Relaxed structures: Nb2CN

One point defect at a time was put into Nb2CN: C vacancy (site 2 of 2); Nb vacancy (site 2 of 4); H interstitial. The perfect cell has 32 atoms. Its lattice was held, and the atoms relaxed.

Nb2CN (P3m1), relaxed in r2SCAN:
{"group": "P3m1", "cell": {"a": 3.125, "c": 10.601}, "sites": [["C", "1a", 0, 0, 0.4989], ["C", "1c", "2/3", "1/3", 0.7542], ["N", "1a", 0, 0, 0.0017], ["N", "1b", "1/3", "2/3", 0.2453], ["Nb", "1b", "1/3", "2/3", 0.6156], ["Nb", "1b", "1/3", "2/3", 0.8834], ["Nb", "1c", "2/3", "1/3", 0.1165], ["Nb", "1c", "2/3", "1/3", 0.3843]]}

Nb2CN (P3m1), relaxed in PBEsol:
{"group": "P3m1", "cell": {"a": 3.097, "c": 10.573}, "sites": [["C", "1a", 0, 0, 0.5008], ["C", "1c", "2/3", "1/3", 0.2463], ["N", "1a", 0, 0, 0.9986], ["N", "1b", "1/3", "2/3", 0.7541], ["Nb", "1b", "1/3", "2/3", 0.116], ["Nb", "1b", "1/3", "2/3", 0.3843], ["Nb", "1c", "2/3", "1/3", 0.616], ["Nb", "1c", "2/3", "1/3", 0.8838]]}

Nb2CN (P3m1), relaxed in r2SCAN+SOC:
{"group": "P3m1", "cell": {"a": 3.125, "c": 10.601}, "sites": [["C", "1a", 0, 0, 0.5011], ["C", "1c", "2/3", "1/3", 0.2458], ["N", "1a", 0, 0, 0.9983], ["N", "1b", "1/3", "2/3", 0.7547], ["Nb", "1b", "1/3", "2/3", 0.1166], ["Nb", "1b", "1/3", "2/3", 0.3844], ["Nb", "1c", "2/3", "1/3", 0.6157], ["Nb", "1c", "2/3", "1/3", 0.8834]]}

A neutral C vacancy (site 2 of 2) in Nb2CN (P3m1), 32-atom cell, relaxed in r2SCAN:
{"group": "P3m1", "cell": {"a": 6.25, "c": 10.601}, "sites": [["C", "1c", "2/3", "1/3", 0.5005], ["C", "3d", 0.1658, 0.3316, 0.4995], ["C", "3d", 0.5003, 0.0006, 0.2464], ["N", "1b", "1/3", "2/3", 0.75], ["N", "1c", "2/3", "1/3", 0.9904], ["N", "3d", 0.1605, 0.3209, 0.0047], ["N", "3d", 0.3311, 0.1655, 0.7558], ["Nb", "1a", 0, 0, 0.6144], ["Nb", "1a", 0, 0, 0.8796], ["Nb", "1b", "1/3", "2/3", 0.1127], ["Nb", "1b", "1/3", "2/3", 0.3849], ["Nb", "3d", 0.0018, 0.5009, 0.6164], ["Nb", "3d", 0.0171, 0.5086, 0.885], ["Nb", "3d", 0.3439, 0.172, 0.3855], ["Nb", "3d", 0.3531, 0.1766, 0.1138]]}

A neutral C vacancy (site 2 of 2) in Nb2CN (P3m1), 32-atom cell, relaxed in PBEsol:
{"group": "P3m1", "cell": {"a": 6.194, "c": 10.573}, "sites": [["C", "1c", "2/3", "1/3", 0.5002], ["C", "3d", 0.1658, 0.3315, 0.4994], ["C", "3d", 0.5005, 0.001, 0.2466], ["N", "1b", "1/3", "2/3", 0.7511], ["N", "1c", "2/3", "1/3", 0.9929], ["N", "3d", 0.1627, 0.3254, 0.0041], ["N", "3d", 0.3324, 0.1662, 0.7551], ["Nb", "1a", 0, 0, 0.6152], ["Nb", "1a", 0, 0, 0.882], ["Nb", "1b", "1/3", "2/3", 0.1143], ["Nb", "1b", "1/3", "2/3", 0.3848], ["Nb", "3d", 0.0016, 0.5008, 0.6165], ["Nb", "3d", 0.0121, 0.5061, 0.8848], ["Nb", "3d", 0.3432, 0.1716, 0.3854], ["Nb", "3d", 0.3502, 0.1751, 0.1126]]}

A neutral C vacancy (site 2 of 2) in Nb2CN (P3m1), 32-atom cell, relaxed in r2SCAN+SOC:
{"group": "P3m1", "cell": {"a": 6.25, "c": 10.601}, "sites": [["C", "1c", "2/3", "1/3", 0.5005], ["C", "3d", 0.1658, 0.3316, 0.4995], ["C", "3d", 0.5003, 0.0007, 0.2464], ["N", "1b", "1/3", "2/3", 0.75], ["N", "1c", "2/3", "1/3", 0.9903], ["N", "3d", 0.1604, 0.3208, 0.0047], ["N", "3d", 0.331, 0.1655, 0.7558], ["Nb", "1a", 0, 0, 0.6144], ["Nb", "1a", 0, 0, 0.8797], ["Nb", "1b", "1/3", "2/3", 0.1126], ["Nb", "1b", "1/3", "2/3", 0.3849], ["Nb", "3d", 0.0019, 0.5009, 0.6164], ["Nb", "3d", 0.0172, 0.5086, 0.8849], ["Nb", "3d", 0.3439, 0.172, 0.3855], ["Nb", "3d", 0.3532, 0.1766, 0.1138]]}

A neutral Nb vacancy (site 2 of 4) in Nb2CN (P3m1), 32-atom cell, relaxed in r2SCAN:
{"group": "P3m1", "cell": {"a": 6.25, "c": 10.601}, "sites": [["C", "1b", "1/3", "2/3", 0.5019], ["C", "1c", "2/3", "1/3", 0.2461], ["C", "3d", 0.1756, 0.3512, 0.2493], ["C", "3d", 0.3278, 0.1639, 0.4987], ["N", "1a", 0, 0, 0.7539], ["N", "1b", "1/3", "2/3", 0.9943], ["N", "3d", 0.337, 0.1685, 0.0019], ["N", "3d", 0.5011, 0.0023, 0.7551], ["Nb", "1a", 0, 0, 0.3679], ["Nb", "1c", "2/3", "1/3", 0.6142], ["Nb", "1c", "2/3", "1/3", 0.8769], ["Nb", "3d", 0.0014, 0.5007, 0.1167], ["Nb", "3d", 0.0029, 0.5015, 0.3837], ["Nb", "3d", 0.1566, 0.3131, 0.889], ["Nb", "3d", 0.1675, 0.3349, 0.6154]]}

A neutral Nb vacancy (site 2 of 4) in Nb2CN (P3m1), 32-atom cell, relaxed in PBEsol:
{"group": "P3m1", "cell": {"a": 6.194, "c": 10.573}, "sites": [["C", "1b", "1/3", "2/3", 0.5013], ["C", "1c", "2/3", "1/3", 0.2458], ["C", "3d", 0.1758, 0.3517, 0.2494], ["C", "3d", 0.3282, 0.1641, 0.4984], ["N", "1a", 0, 0, 0.7548], ["N", "1b", "1/3", "2/3", 0.9951], ["N", "3d", 0.3307, 0.1654, 0.0029], ["N", "3d", 0.501, 0.0021, 0.7539], ["Nb", "1a", 0, 0, 0.3709], ["Nb", "1c", "2/3", "1/3", 0.6152], ["Nb", "1c", "2/3", "1/3", 0.8803], ["Nb", "3d", 0.0004, 0.5002, 0.1145], ["Nb", "3d", 0.0024, 0.5012, 0.383], ["Nb", "3d", 0.1594, 0.3187, 0.8893], ["Nb", "3d", 0.1674, 0.3348, 0.6158]]}

A neutral Nb vacancy (site 2 of 4) in Nb2CN (P3m1), 32-atom cell, relaxed in r2SCAN+SOC:
{"group": "P3m1", "cell": {"a": 6.25, "c": 10.601}, "sites": [["C", "1b", "1/3", "2/3", 0.502], ["C", "1c", "2/3", "1/3", 0.2461], ["C", "3d", 0.1756, 0.3512, 0.2493], ["C", "3d", 0.3278, 0.1639, 0.4987], ["N", "1a", 0, 0, 0.7539], ["N", "1b", "1/3", "2/3", 0.9943], ["N", "3d", 0.3369, 0.1685, 0.0019], ["N", "3d", 0.5011, 0.0022, 0.7551], ["Nb", "1a", 0, 0, 0.3679], ["Nb", "1c", "2/3", "1/3", 0.6142], ["Nb", "1c", "2/3", "1/3", 0.877], ["Nb", "3d", 0.0013, 0.5007, 0.1167], ["Nb", "3d", 0.0029, 0.5014, 0.3837], ["Nb", "3d", 0.1566, 0.3132, 0.889], ["Nb", "3d", 0.1674, 0.3348, 0.6154]]}

A neutral H interstitial in Nb2CN (P3m1), 32-atom cell, relaxed in r2SCAN:
33
Lattice="6.2503 0 0 -3.1251 5.4129 0 0 0 10.6009" pbc="T T T"
N 1.61 2.676 0.101
Nb 0.002 1.782 1.2
Nb 3.218 1.782 1.2
Nb -1.515 4.498 1.212
Nb 1.61 4.544 1.192
C 1.61 0.892 2.565
C 4.735 0.9 2.577
C 0.035 3.613 2.561
C 3.184 3.613 2.561
Nb 0.044 1.801 4.033
Nb 3.176 1.801 4.033
Nb -1.515 4.511 4.022
Nb 1.61 4.521 4.026
C 1.61 2.695 5.21
C 0.055 0.005 5.266
C 3.165 0.005 5.266
C -1.515 2.726 5.275
Nb 0.128 3.602 6.432
Nb 3.092 3.602 6.432
Nb 1.61 0.945 6.46
Nb 4.735 0.912 6.485
N 0.05 1.828 7.944
N 3.17 1.828 7.944
N 1.61 4.527 7.928
H -1.515 3.46 7.968
N -1.515 4.5 7.974
Nb 1.61 1.045 9.329
Nb 0.226 3.569 9.348
Nb 2.994 3.569 9.348
Nb 4.735 0.904 9.379
N -1.515 2.768 10.476
N -3.026 5.395 10.5
N -0.005 5.395 10.5

A neutral H interstitial in Nb2CN (P3m1), 32-atom cell, relaxed in PBEsol:
33
Lattice="6.1938 0 0 -3.0969 5.364 0 0 0 10.573" pbc="T T T"
N 1.595 2.654 0.068
Nb 0.018 1.779 1.193
Nb 3.173 1.779 1.193
Nb -1.502 4.463 1.189
Nb 1.595 4.493 1.191
C 1.595 0.894 2.561
C 4.692 0.896 2.571
C 0.041 3.58 2.559
C 3.149 3.58 2.559
Nb 0.043 1.789 4.021
Nb 3.148 1.789 4.021
Nb -1.502 4.474 4.006
Nb 1.595 4.482 4.015
C 0.052 0.008 5.248
C 3.139 0.008 5.248
C 1.595 2.673 5.206
C -1.502 2.701 5.255
Nb 0.116 3.573 6.424
Nb 3.075 3.573 6.424
Nb 1.595 0.928 6.453
Nb 4.692 0.906 6.47
N 0.051 1.812 7.918
N 3.139 1.812 7.918
H -1.502 3.382 7.934
N 1.595 4.484 7.907
N -1.502 4.451 7.961
Nb 4.692 0.899 9.323
Nb 1.595 0.999 9.312
Nb 0.196 3.546 9.334
Nb 2.995 3.546 9.334
N -1.502 2.727 10.462
N -3.022 5.359 10.487
N 0.019 5.359 10.487

A neutral H interstitial in Nb2CN (P3m1), 32-atom cell, relaxed in r2SCAN+SOC:
33
Lattice="6.2503 0 0 -3.1252 5.4129 0 0 0 10.6013" pbc="T T T"
N 1.61 2.676 0.101
Nb 0.002 1.782 1.2
Nb 3.217 1.782 1.2
Nb -1.515 4.498 1.212
Nb 1.61 4.544 1.192
C 1.61 0.892 2.565
C 4.735 0.9 2.577
C 0.036 3.613 2.561
C 3.184 3.613 2.561
Nb 0.044 1.801 4.033
Nb 3.176 1.801 4.033
Nb -1.515 4.512 4.022
Nb 1.61 4.521 4.026
C 1.61 2.695 5.21
C 0.055 0.005 5.266
C 3.165 0.005 5.266
C -1.515 2.726 5.275
Nb 0.127 3.603 6.432
Nb 3.093 3.603 6.432
Nb 1.61 0.945 6.461
Nb 4.735 0.912 6.484
N 0.05 1.829 7.944
N 3.17 1.829 7.944
N 1.61 4.527 7.928
H -1.515 3.459 7.97
N -1.515 4.499 7.975
Nb 1.61 1.044 9.328
Nb 0.226 3.569 9.348
Nb 2.994 3.569 9.348
Nb 4.735 0.904 9.379
N -1.515 2.768 10.477
N -3.026 5.395 10.501
N -0.005 5.395 10.501
